Relaxed structures: ErTiGe

Films of ErTiGe with (001) faces were cut to different thicknesses. Each has the bulk's composition, and bare surfaces. The in-plane lattice was held at the bulk's, and all atoms relaxed.

ErTiGe (P4/nmm), spin-polarized, relaxed in LDA+U (VASP):
{"group": "P4/nmm", "origin": 2, "cell": {"a": 4.004, "c": 7.599}, "sites": [["Er", "2c", 0.25, 0.25, 0.6574], ["Ge", "2c", 0.25, 0.25, 0.2331], ["Ti", "2a", 0.25, 0.75, 0]]}

ErTiGe (P4/nmm), spin-polarized, relaxed in optPBE-vdW (VASP):
{"group": "P4/nmm", "origin": 2, "cell": {"a": 4.075, "c": 7.74}, "sites": [["Er", "2c", 0.25, 0.25, 0.6609], ["Ge", "2c", 0.25, 0.25, 0.2399], ["Ti", "2a", 0.25, 0.75, 0]]}

The (001) surface of ErTiGe (P4/nmm), 7.6 Å film, spin-polarized, relaxed in PBEsol (our DFT code):
6
Lattice="4.0044 0 0 0 4.0044 0 0 0 18.1804" pbc="T T F"
Er 0 2.002 6.513
Ge 2.002 0 7.262
Ti 0 0 9.09
Ti 2.002 2.002 9.09
Ge 0 2.002 10.919
Er 2.002 0 11.667

The (001) surface of ErTiGe (P4/nmm), 7.6 Å film, spin-polarized, relaxed in LDA+U (VASP):
6
Lattice="4.0008 0 0 0 4.0008 0 0 0 18.1804" pbc="T T F"
Er 0 2 6.485
Ge 2 0 7.335
Ti 0 0 9.09
Ti 2 2 9.09
Ge 0 2 10.846
Er 2 0 11.695

The (001) surface of ErTiGe (P4/nmm), 7.6 Å film, spin-polarized, relaxed in optPBE-vdW (VASP) (doubtful):
6
Lattice="4.0754 0 0 0 4.0754 0 0 0 18.1804" pbc="T T F"
Er 0 2.038 6.477
Ge 2.038 0 7.25
Ti 0 0 9.09
Ti 2.038 2.038 9.09
Ge 0 2.038 10.93
Er 2.038 0 11.704

The (001) surface of ErTiGe (P4/nmm), 7.6 Å film, spin-polarized, relaxed in r2SCAN (our DFT code):
6
Lattice="4.0528 0 0 0 4.0528 0 0 0 18.1804" pbc="T T F"
Er 0 2.026 6.473
Ge 2.026 0 7.231
Ti 0 0 9.09
Ti 2.026 2.026 9.09
Ge 0 2.026 10.95
Er 2.026 0 11.707
